Relaxed structures: HfGeO4

In HfGeO4, one O atom in 16 was replaced by N or P. All runs used one cell of 24 atoms, in which the atoms and the lattice relaxed.

N substituting for O in HfGeO4 (C2/c), 1 in 16, spin-polarized, relaxed in r2SCAN (VASP):
24
Lattice="2.4488 2.4219 -5.2481 2.4211 2.4584 5.2522 4.847 -4.8573 -0.0298" pbc="T T T"
O 5.977 -1.598 -4.401
O 3.769 1.597 -4.416
Ge 7.306 0 -2.634
O 6.455 -1.315 -1.789
N 3.254 1.347 -1.759
O 5.652 -3.499 -0.862
O 3.996 -1.267 -0.897
O 5.682 1.302 -0.891
O 4.028 3.597 -0.852
Ge 4.841 -4.838 -0.029
Ge 4.867 -0.004 0.002
Hf 2.447 2.448 0.017
Hf 7.284 2.451 -0.009
O 3.566 0.858 0.846
O 6.167 -0.833 0.851
O 6.157 -3.262 1.743
O 3.555 -1.583 1.733
O 6.161 1.585 1.721
O 3.556 3.275 1.787
Hf 2.452 0.026 2.6
Hf 7.289 0.011 2.606
Ge 4.876 2.414 2.633
O 5.677 -1.092 3.466
O 4.012 1.114 3.477

N substituting for O in HfGeO4 (C2/c), 1 in 16, spin-polarized, relaxed in PBEsol (VASP) (doubtful: it relaxed to a cell whose proportions differ from the given one's by over 8%):
24
Lattice="2.4465 2.42 -5.2263 2.418 2.4574 5.2305 4.8393 -4.8522 -0.0305" pbc="T T T"
O 5.968 -1.591 -4.375
O 3.764 1.591 -4.384
Ge 2.458 -0.038 -2.6
Ge 7.297 0.004 -2.626
O 6.442 -1.314 -1.775
N 3.264 1.344 -1.733
O 5.65 -3.493 -0.869
O 3.987 -1.268 -0.907
O 5.684 1.302 -0.899
O 4.019 3.594 -0.861
Ge 4.833 -4.833 -0.031
Ge 4.857 -0.001 -0.001
Hf 2.446 2.446 0.016
Hf 7.274 2.451 -0.008
O 6.156 -0.836 0.856
O 3.557 0.861 0.851
O 6.147 -3.262 1.723
O 3.546 -1.575 1.714
O 6.151 1.579 1.701
O 3.552 3.276 1.77
Hf 2.441 0.026 2.594
Hf 7.279 0.011 2.591
O 5.673 -1.087 3.461
O 4.001 1.116 3.475

P substituting for O in HfGeO4 (C2/c), 1 in 16, spin-polarized, relaxed in r2SCAN (VASP):
24
Lattice="2.5144 2.4632 -5.3009 2.427 2.6243 5.3348 4.8032 -4.9498 -0.1154" pbc="T T T"
Hf 4.941 -0.039 -5.338
O 6.087 -1.633 -4.499
O 3.905 1.685 -4.518
Hf 4.86 -2.467 -2.721
O 6.423 -1.202 -1.834
P 3.215 1.092 -1.694
O 5.774 -3.578 -0.965
O 5.797 1.467 -0.895
O 4.097 -1.557 -0.827
O 4.073 3.774 -0.791
Ge 4.729 0.108 -0.25
Ge 4.833 -4.916 -0.161
Hf 7.131 -2.136 0.018
O 6.026 -0.637 0.793
O 3.75 1.139 1.029
O 6.116 -3.223 1.701
O 6.31 1.737 1.733
O 3.529 -1.528 1.768
O 3.403 3.468 1.804
Ge 4.68 2.263 2.307
Ge 4.843 -2.373 2.627
Hf 2.506 0.117 2.6
O 5.752 -1.078 3.465
O 4.015 1.134 3.52

P substituting for O in HfGeO4 (C2/c), 1 in 16, spin-polarized, relaxed in PBEsol (VASP):
24
Lattice="2.5129 2.4665 -5.27 2.4273 2.6281 5.3045 4.7892 -4.9443 -0.1144" pbc="T T T"
Hf 4.933 -0.032 -5.305
O 6.074 -1.625 -4.456
O 3.898 1.69 -4.481
Hf 4.85 -2.46 -2.712
O 6.397 -1.185 -1.808
P 3.203 1.105 -1.675
O 5.776 -3.576 -0.97
O 5.795 1.478 -0.902
O 4.095 -1.57 -0.833
O 4.069 3.764 -0.804
Ge 4.733 0.104 -0.259
Ge 4.812 -4.913 -0.17
Hf 7.116 -2.136 0.021
O 6.016 -0.628 0.814
O 3.732 1.154 1.019
O 6.099 -3.215 1.683
O 3.518 -1.514 1.745
O 6.31 1.752 1.714
O 3.404 3.48 1.787
Ge 4.679 2.271 2.296
Ge 4.828 -2.361 2.619
Hf 2.495 0.127 2.586
O 5.757 -1.08 3.472
O 4.014 1.135 3.51
